Relaxed structures: Ta14WMo

One point defect at a time was put into Ta14WMo: Ta vacancy (site 2 of 5); Ta vacancy (site 4 of 5). The perfect cell has 32 atoms. Its lattice was held, and the atoms relaxed.

Ta14WMo (P4/mmm), relaxed in r2SCAN+SOC:
{"group": "P4/mmm", "cell": {"a": 6.565, "c": 6.576}, "sites": [["Mo", "1d", 0.5, 0.5, 0.5], ["Ta", "1a", 0, 0, 0], ["Ta", "1c", 0.5, 0.5, 0], ["Ta", "2e", 0, 0.5, 0.5], ["Ta", "2f", 0, 0.5, 0], ["Ta", "8r", 0.2504, 0.2504, 0.256], ["W", "1b", 0, 0, 0.5]]}

A neutral Ta vacancy (site 2 of 5) in Ta14WMo (P4/mmm), 32-atom cell, relaxed in r2SCAN:
{"group": "I4/mmm", "cell": {"a": 9.288, "c": 13.148}, "sites": [["Mo", "4e", 0, 0, 0.2483], ["Ta", "2a", 0, 0, 0], ["Ta", "4c", 0, 0.5, 0], ["Ta", "8f", 0.25, 0.25, 0.25], ["Ta", "8h", 0.2416, 0.2416, 0], ["Ta", "16n", 0, 0.2399, 0.3793], ["Ta", "16n", 0, 0.2532, 0.1312], ["W", "4d", 0, 0.5, 0.25]]}

A neutral Ta vacancy (site 2 of 5) in Ta14WMo (P4/mmm), 32-atom cell, relaxed in PBEsol:
{"group": "I4/mmm", "cell": {"a": 9.217, "c": 13.089}, "sites": [["Mo", "4e", 0, 0, 0.2477], ["Ta", "2a", 0, 0, 0], ["Ta", "4c", 0, 0.5, 0], ["Ta", "8f", 0.25, 0.25, 0.25], ["Ta", "8h", 0.2433, 0.2433, 0], ["Ta", "16n", 0, 0.2403, 0.3784], ["Ta", "16n", 0, 0.2536, 0.1302], ["W", "4d", 0, 0.5, 0.25]]}

A neutral Ta vacancy (site 4 of 5) in Ta14WMo (P4/mmm), 32-atom cell, relaxed in r2SCAN:
{"group": "Fmmm", "cell": {"a": 13.135, "b": 13.135, "c": 13.148}, "sites": [["Mo", "8d", 0.25, 0, 0.25], ["Ta", "4b", 0, 0, 0.5], ["Ta", "8e", 0.25, 0.25, 0], ["Ta", "8f", 0.25, 0.25, 0.25], ["Ta", "8g", 0.2435, 0, 0.5], ["Ta", "8h", 0, 0.2424, 0.5], ["Ta", "8i", 0, 0, 0.2559], ["Ta", "32p", 0.1198, 0.1203, 0.1217], ["Ta", "32p", 0.1274, 0.1267, 0.3697], ["W", "8c", 0, 0.25, 0.25]]}

A neutral Ta vacancy (site 4 of 5) in Ta14WMo (P4/mmm), 32-atom cell, relaxed in PBEsol:
{"group": "Fmmm", "cell": {"a": 13.034, "b": 13.034, "c": 13.089}, "sites": [["Mo", "8d", 0.25, 0, 0.25], ["Ta", "4b", 0, 0, 0.5], ["Ta", "8e", 0.25, 0.25, 0], ["Ta", "8f", 0.25, 0.25, 0.25], ["Ta", "8g", 0.2445, 0, 0.5], ["Ta", "8h", 0, 0.2433, 0.5], ["Ta", "8i", 0, 0, 0.2554], ["Ta", "32p", 0.1201, 0.1205, 0.1221], ["Ta", "32p", 0.1274, 0.1267, 0.3701], ["W", "8c", 0, 0.25, 0.25]]}

A neutral Ta vacancy (site 4 of 5) in Ta14WMo (P4/mmm), 32-atom cell, relaxed in r2SCAN+SOC:
{"group": "Fmmm", "cell": {"a": 13.129, "b": 13.129, "c": 13.153}, "sites": [["Mo", "8d", 0.25, 0, 0.25], ["Ta", "4b", 0, 0, 0.5], ["Ta", "8e", 0.25, 0.25, 0], ["Ta", "8f", 0.25, 0.25, 0.25], ["Ta", "8g", 0.2434, 0, 0.5], ["Ta", "8h", 0, 0.2423, 0.5], ["Ta", "8i", 0, 0, 0.256], ["Ta", "32p", 0.1197, 0.1202, 0.1217], ["Ta", "32p", 0.1274, 0.1266, 0.3696], ["W", "8c", 0, 0.25, 0.25]]}
